HfCr2P12 (C2/c)

The starting structure is that of TiMn2P12 (C2/c), with Mn replaced by Cr, and Ti replaced by Hf.

Method
VASP relaxed the atoms and the lattice in PBE, with PBE PAW potentials (P, Cr_pv, Hf_pv), a 520 eV cutoff, Gaussian smearing of 0.1 eV and 5×5×3 k-points along the computed cell's own vectors. The spins are collinear and spin–orbit coupling is left out, so no moment has an orbital part. An atom's moment is the part within a sphere round it, so the atoms' moments needn't add up to the cell's. In a test, such moments on V to Ni lay typically 0.2 to 0.4 μB from measured ordered moments. In a test, a search of spin orders like the one below ended with antiparallel spins for three in four known antiferromagnets, and with parallel ones for seven in eight ferromagnets.

Computing times, on virtual CPUs of a shared Intel Xeon server
Method | k-points | Work | Runs | Total CPU time
PBE (VASP) | 5×5×3 | 1 cell of 30 atoms, relaxed | 5 | 9.2 h
A total includes any relaxation, mostly from another method's geometry, and further runs for band edges, spin states, other properties or references, whose cells and meshes can differ.

The PBE formation energy is against the pure elements, each relaxed by the same method, and has no fitted corrections. In a test on known compounds, such values lay typically 0.05 eV per atom from measured enthalpies, and over 0.18 in one case of ten. It doesn't show whether the crystal is stable against other compounds.

Structure
The crystal is monoclinic, C2/c (No. 15), with a = 16.428 Å, b = 5.943 Å, c = 10.880 Å, β = 115.4°. These and the sites are of the conventional cell, and the computed one has 30 atoms.

Element | Site | Position | Spin moment in PBE (μB)
P | 8f | 0.2270, 0.1835, 0.0744 | 0.00
P | 8f | 0.0639, 0.3400, 0.1645 | 0.01
P | 8f | 0.3417, 0.3252, 0.2543 | −0.01
P | 8f | 0.0324, 0.0519, 0.4306 | −0.02
P | 8f | 0.1180, 0.4445, 0.0098 | −0.02
P | 8f | 0.1771, 0.1706, 0.3345 | −0.04
Cr | 8f | 0.1830, 0.1929, 0.5470 | 1.13
Hf | 4e | 0, 0.6977, 1/4 | 0.00

Results
Property | Method and value
Net spin moment of the 30-atom cell | PBE gives 4.38 μB
Formation energy | PBE gives −0.377 eV/atom
Volume | PBE gives 15.99 Å³ per atom

In PBE the state given has parallel spins, and no gap or one of under 0.1 eV. Its spins started with sizes of 3 μB on Cr. The crystal was first relaxed from a start with parallel spins, and two other patterns of signs were then tried at that geometry. The first state is the one given. The nearest other had antiparallel spins that cancel, and lay 11 meV per atom of Cr above it. An order that wasn't tried may lie lower. The relaxation kept the symmetry of the atoms and their starting spins. Any distortions of under 0.02 Å were then averaged out.